Relaxed structures: Pt2NiCuAl5

A uniaxial stress strained Pt2NiCuAl5 along [0001]. Positive strain is tensile. The atoms and the rest of the lattice relaxed, so that the only stress is the imposed one.

Pt2NiCuAl5 (P3m1), relaxed in revTPSS (VASP):
{"group": "P3m1", "cell": {"a": 4.034, "c": 10.299}, "sites": [["Al", "1a", 0, 0, 0.7625], ["Al", "1b", "1/3", "2/3", 0.0921], ["Al", "1b", "1/3", "2/3", 0.5751], ["Al", "1c", "2/3", "1/3", 0.4109], ["Al", "1c", "2/3", "1/3", 0.9203], ["Cu", "1a", 0, 0, 0.0028], ["Ni", "1a", 0, 0, 0.2342], ["Pt", "1b", "1/3", "2/3", 0.3334], ["Pt", "1c", "2/3", "1/3", 0.6687]]}

Pt2NiCuAl5 (P3m1), -1.5% uniaxial strain along [0001], relaxed in PBEsol (VASP):
{"group": "P3m1", "cell": {"a": 4.079, "c": 10.099}, "sites": [["Al", "1a", 0, 0, 0.7578], ["Al", "1b", "1/3", "2/3", 0.0898], ["Al", "1b", "1/3", "2/3", 0.5795], ["Al", "1c", "2/3", "1/3", 0.4067], ["Al", "1c", "2/3", "1/3", 0.9226], ["Cu", "1a", 0, 0, 0.0026], ["Ni", "1a", 0, 0, 0.2382], ["Pt", "1b", "1/3", "2/3", 0.334], ["Pt", "1c", "2/3", "1/3", 0.6688]]}

Pt2NiCuAl5 (P3m1), -0.75% uniaxial strain along [0001], relaxed in PBEsol (VASP):
{"group": "P3m1", "cell": {"a": 4.062, "c": 10.176}, "sites": [["Al", "1a", 0, 0, 0.7594], ["Al", "1b", "1/3", "2/3", 0.0909], ["Al", "1b", "1/3", "2/3", 0.5778], ["Al", "1c", "2/3", "1/3", 0.4085], ["Al", "1c", "2/3", "1/3", 0.9215], ["Cu", "1a", 0, 0, 0.0026], ["Ni", "1a", 0, 0, 0.2368], ["Pt", "1b", "1/3", "2/3", 0.3338], ["Pt", "1c", "2/3", "1/3", 0.6688]]}

Pt2NiCuAl5 (P3m1), +0.75% uniaxial strain along [0001], relaxed in PBEsol (VASP):
{"group": "P3m1", "cell": {"a": 4.034, "c": 10.33}, "sites": [["Al", "1a", 0, 0, 0.7622], ["Al", "1b", "1/3", "2/3", 0.0928], ["Al", "1b", "1/3", "2/3", 0.5749], ["Al", "1c", "2/3", "1/3", 0.4113], ["Al", "1c", "2/3", "1/3", 0.9196], ["Cu", "1a", 0, 0, 0.0028], ["Ni", "1a", 0, 0, 0.2343], ["Pt", "1b", "1/3", "2/3", 0.3334], ["Pt", "1c", "2/3", "1/3", 0.6687]]}

Pt2NiCuAl5 (P3m1), +1.5% uniaxial strain along [0001], relaxed in PBEsol (VASP):
{"group": "P3m1", "cell": {"a": 4.022, "c": 10.407}, "sites": [["Al", "1a", 0, 0, 0.7631], ["Al", "1b", "1/3", "2/3", 0.0939], ["Al", "1b", "1/3", "2/3", 0.5738], ["Al", "1c", "2/3", "1/3", 0.4123], ["Al", "1c", "2/3", "1/3", 0.9188], ["Cu", "1a", 0, 0, 0.0027], ["Ni", "1a", 0, 0, 0.233], ["Pt", "1b", "1/3", "2/3", 0.3335], ["Pt", "1c", "2/3", "1/3", 0.6687]]}

Pt2NiCuAl5 (P3m1), +1.5% uniaxial strain along [0001], relaxed in revTPSS (VASP):
{"group": "P3m1", "cell": {"a": 4.008, "c": 10.456}, "sites": [["Al", "1a", 0, 0, 0.7646], ["Al", "1b", "1/3", "2/3", 0.0944], ["Al", "1b", "1/3", "2/3", 0.5729], ["Al", "1c", "2/3", "1/3", 0.4131], ["Al", "1c", "2/3", "1/3", 0.9186], ["Cu", "1a", 0, 0, 0.0027], ["Ni", "1a", 0, 0, 0.2316], ["Pt", "1b", "1/3", "2/3", 0.3334], ["Pt", "1c", "2/3", "1/3", 0.6687]]}

Pt2NiCuAl5 (P3m1), +1.5% uniaxial strain along [0001], other dimensions held, relaxed in PBEsol (VASP):
{"group": "P3m1", "cell": {"a": 4.047, "c": 10.407}, "sites": [["Al", "1a", 0, 0, 0.7619], ["Al", "1b", "1/3", "2/3", 0.094], ["Al", "1b", "1/3", "2/3", 0.5746], ["Al", "1c", "2/3", "1/3", 0.4114], ["Al", "1c", "2/3", "1/3", 0.9189], ["Cu", "1a", 0, 0, 0.0028], ["Ni", "1a", 0, 0, 0.234], ["Pt", "1b", "1/3", "2/3", 0.3338], ["Pt", "1c", "2/3", "1/3", 0.6686]]}
